Relaxed structures: ZrAu2Al2

Films of ZrAu2Al2 with (100) faces were cut to different thicknesses. Each has the bulk's composition, and bare surfaces. The in-plane lattice was held at the bulk's, and all atoms relaxed.

ZrAu2Al2 (P4/nmm), relaxed in PBEsol:
{"group": "P4/nmm", "origin": 2, "cell": {"a": 4.065, "c": 10.822}, "sites": [["Al", "2b", 0.25, 0.75, 0.5], ["Al", "2c", 0.25, 0.25, 0.1394], ["Au", "2a", 0.25, 0.75, 0], ["Au", "2c", 0.25, 0.25, 0.3596], ["Zr", "2c", 0.25, 0.25, 0.7537]]}

The (100) surface of ZrAu2Al2 (P4/nmm), 4.1 Å film, relaxed in r2SCAN:
10
Lattice="4.0939 0 0 0 10.8187 0 0 0 15.0326" pbc="T T F"
Al 0 1.338 5.824
Au 2.047 10.691 5.83
Al 2.047 4.775 7.083
Zr 0 9.209 7.139
Au 0 3.453 7.24
Au 2.047 7.366 7.793
Zr 2.047 1.61 7.894
Al 0 6.043 7.95
Au 0 0.127 9.203
Al 2.047 9.481 9.208

The (100) surface of ZrAu2Al2 (P4/nmm), 4.1 Å film, relaxed in PBEsol:
10
Lattice="4.0649 0 0 0 10.8225 0 0 0 15.0326" pbc="T T F"
Al 0 1.322 5.905
Au 2.032 10.678 5.885
Al 2.032 4.804 6.992
Zr 0 9.176 7.085
Au 0 3.46 7.299
Au 2.032 7.362 7.733
Zr 2.032 1.646 7.948
Al 0 6.019 8.04
Au 0 0.144 9.148
Al 2.032 9.5 9.128

The (100) surface of ZrAu2Al2 (P4/nmm), 6.1 Å film, relaxed in r2SCAN:
15
Lattice="4.0939 0 0 0 10.8187 0 0 0 17.0652" pbc="T T F"
Al 0 1.226 6.095
Au 2.047 10.467 6.115
Al 2.047 5.257 6.742
Au 0 3.711 6.785
Zr 0 8.544 6.908
Au 0 0.412 8.533
Zr 2.047 2.456 8.533
Al 0 5.651 8.533
Au 2.047 7.182 8.533
Al 2.047 9.767 8.533
Zr 0 8.544 10.157
Au 0 3.711 10.28
Al 2.047 5.257 10.324
Al 0 1.226 10.97
Au 2.047 10.467 10.95

The (100) surface of ZrAu2Al2 (P4/nmm), 6.1 Å film, relaxed in PBEsol:
15
Lattice="4.0649 0 0 0 10.8225 0 0 0 17.0652" pbc="T T F"
Al 0 1.245 6.116
Au 2.032 10.482 6.139
Al 2.032 5.278 6.703
Au 0 3.714 6.837
Zr 0 8.541 6.92
Au 0 0.381 8.533
Zr 2.032 2.408 8.533
Al 0 5.675 8.533
Au 2.032 7.179 8.533
Al 2.032 9.743 8.533
Zr 0 8.541 10.145
Au 0 3.714 10.228
Al 2.032 5.278 10.363
Al 0 1.245 10.949
Au 2.032 10.482 10.926

The (100) surface of ZrAu2Al2 (P4/nmm), 8.1 Å film, relaxed in r2SCAN:
20
Lattice="4.0939 0 0 0 10.8187 0 0 0 19.0978" pbc="T T F"
Al 0 1.423 6.267
Au 2.047 10.717 6.335
Al 2.047 5.77 6.468
Au 0 3.982 6.623
Zr 0 8.072 6.855
Zr 2.047 2.437 8.391
Au 0 0.072 8.469
Al 0 5.607 8.537
Al 2.047 9.411 8.509
Au 2.047 7.032 8.857
Au 0 3.787 10.241
Al 0 1.408 10.589
Al 2.047 5.211 10.56
Au 2.047 10.746 10.629
Zr 0 8.382 10.707
Zr 2.047 2.747 12.243
Au 2.047 6.837 12.474
Al 0 5.049 12.63
Au 0 0.101 12.763
Al 2.047 9.395 12.831

The (100) surface of ZrAu2Al2 (P4/nmm), 8.1 Å film, relaxed in PBEsol:
20
Lattice="4.0649 0 0 0 10.8225 0 0 0 19.0978" pbc="T T F"
Al 0 1.388 6.209
Au 2.032 10.645 6.317
Al 2.032 5.745 6.633
Au 0 3.894 6.866
Zr 0 8.151 6.925
Au 0 0.042 8.436
Zr 2.032 2.289 8.355
Al 2.032 9.436 8.549
Al 0 5.73 8.603
Au 2.032 7.098 9.004
Au 0 3.724 10.094
Al 0 1.387 10.549
Al 2.032 5.092 10.495
Zr 0 8.534 10.742
Au 2.032 10.781 10.662
Zr 2.032 2.671 12.173
Au 2.032 6.928 12.232
Al 0 5.077 12.465
Au 0 0.177 12.781
Al 2.032 9.435 12.889
